MgSi4 (I4/m)

MgSi4 was built from MgAl4 (I4/m) by replacing Al by Si.

How was it computed?
We optimised the atoms and lattice with plane-wave r2SCAN in our DFT code, keeping the symmetry. For comparison we relaxed it with PBEsol (our DFT code).

Computing times, on virtual CPUs of a shared Intel Xeon server
Method | k-points | One run
r2SCAN (our DFT code) | 10×10×10 | 80 s on 1 CPU
PBEsol (our DFT code) | 10×10×10 | 67 s on 1 CPU
HSE06 (our DFT code) | 8×8×8 | 71 s on 2 CPUs
One run is the wall time to compute the 5-atom cell from scratch, at fixed geometry with those k-points, plus any analysis of its bands, orbitals and charges, which differs between methods.

The cell's proportions changed by 28% as it relaxed. The plasma energy is the unscreened one, from the bands' slopes on the Fermi surface, which was sampled on a fine grid of its own, and not on the k-mesh. It is not the plasmon's energy, which is shifted by transitions between bands. Among metals that have been measured, Drude fits to optical data mostly come within 10% of such values for simple and noble metals. They are up to about 40% lower for transition metals and their compounds, and lower still for strongly correlated ones. The mean over directions is a root mean square. The resistivity is only the part that phonons cause in a perfect, ordered crystal, by the Boltzmann equation with harmonic phonons and no thermal expansion. In tests, half of 74 compounds measured 1.1 to 2 times r2SCAN's value, or 1.2 to 2.1 times PBEsol's, in part from their defects. A quarter measured more, carbides often several times as much, and a few about a third less than was computed. The mean over directions is the inverse of the mean conductivity, and is near a polycrystal's value.

Where are the atoms?
data_MgSi4
_symmetry_space_group_name_H-M 'I4/m'
_symmetry_Int_Tables_number 87
_cell_length_a 6.851
_cell_length_b 6.851
_cell_length_c 3.328
_cell_angle_alpha 90
_cell_angle_beta 90
_cell_angle_gamma 90
loop_
_atom_site_label
_atom_site_fract_x
_atom_site_fract_y
_atom_site_fract_z
Mg1 0 0 0
Si1 0.1607 0.3743 0

What does the calculation predict?
Formation energy (eV/atom): r2SCAN gives 0.398, PBEsol gives 0.186
Volume per atom (Å³): r2SCAN gives 15.62, PBEsol gives 15.46
Resistivity from phonons at 300 K (mean over directions), in μΩ cm: PBEsol gives 13.26
Drude plasma energy (mean over directions), in eV: r2SCAN gives 9.03, PBEsol gives 9.12

It has no band gap in r2SCAN, and the states at the Fermi level are mainly Si p. It has none in HSE06 either. BLYP in the program VASP disagrees on the volume per atom, giving 17.86 Å³. r2SCAN+D4 in our DFT code has no result, as its dispersion term jumps near this geometry.

What is known of its stability?
At 0 K, r2SCAN finds an imaginary vibration in a supercell of 320 atoms, which may only come from too few k-points, though PBEsol finds no imaginary vibration in a supercell of 320 atoms. In r2SCAN it is unstable against its elements.